Crystal record: Y2Ni2Cu3 (C2/m)

The starting structure is a calculated one from the Alexandria database (agm005559289).

How was it computed?
The geometry is from r2SCAN (our DFT code, 500 eV cutoff) under symmetry constraints. Single-point runs followed with the hybrid HSE06 (our DFT code). Values from PBEsol (our DFT code) and the machine-learned potential SevenNet-l3i5 follow a separate relaxation.

Computing times, on virtual CPUs of a shared Intel Xeon server
Method | k-points | One run
r2SCAN (our DFT code) | 10×10×6 | 3.6 min on 1 CPU
r2SCAN (VASP) | 10×10×6 | not given
PBEsol (our DFT code) | 10×10×6 | 2 min on 1 CPU
r2SCAN+rVV10 (our DFT code) | 10×10×6 | 82 s on 1 CPU
HSE06 (our DFT code) | 10×10×6 | 85 s on 12 CPUs
HISS (our DFT code) | 10×10×6 | 76 s on 12 CPUs
SevenNet-l3i5 | n/a | under 1 s on 1 CPU
PBEsol+DMFT (w2dynamics) | 10×10×6 | not given
One run is the wall time to compute the 7-atom cell from scratch, at fixed geometry with those k-points, plus any analysis of its bands, orbitals and charges, which differs between methods. DMFT's k-points and times are for primitive cells, which can have fewer atoms, and one run covers its bands and all the iterations of its loop.

The properties listed below are for a state with no moment on Ni. HSE06 tends to make a metal's bands too wide and its moments too large, so a GGA is often nearer to measurement. The density of states is a broadened average over interpolated bands, and can be 20% or more from the value at the Fermi level itself.

Where are the atoms?
The crystal is monoclinic (C2/m). Its primitive cell in POSCAR format:
Y2Ni2Cu3
1.0
4.7998 -2.0095 -0.0382
4.7998 2.0095 -0.0382
-2.3456 0 5.856
Ni Cu Y
2 3 2
Direct
0.1131 0.1131 0.4297
0.8869 0.8869 0.5703
0 0 0
0.3634 0.3634 0.7803
0.6366 0.6366 0.2197
0.3555 0.3555 0.2516
0.6445 0.6445 0.7484

What is known of its stability?
At 0 K, PBEsol finds no imaginary vibration at the zone centre, though SevenNet-l3i5 finds a vibration that is very soft or unstable.

What does the calculation predict?
Property | r2SCAN | HSE06 | PBEsol | SevenNet-l3i5
Formation energy (eV/atom) | −0.236 | n/a | −0.254 | −0.288
Volume per atom (Å³) | 16.09 | n/a | 15.69 | 16.38
Bulk modulus (GPa) | n/a | n/a | 109 | 85
Density of states at E_F (states/eV per atom) | 0.54 | 0.42 | 0.57 | n/a
Shear modulus (GPa) | n/a | n/a | 37 | 25
Debye temperature from elasticity (K) | n/a | n/a | 302 | 250
Highest phonon at Γ (cm⁻¹) | n/a | n/a | 231 | 201

It has no band gap in r2SCAN. It has none in HSE06 or HISS either. Dynamical mean-field theory (PBEsol+DMFT in w2dynamics; U = 8.5 eV and J = 0.93 eV on Ni d) describes the paramagnet at 600 K. Such results depend on U and J. The paramagnet is a Fermi liquid. It has a mass enhancement of 1.2 and no large unscreened d moment.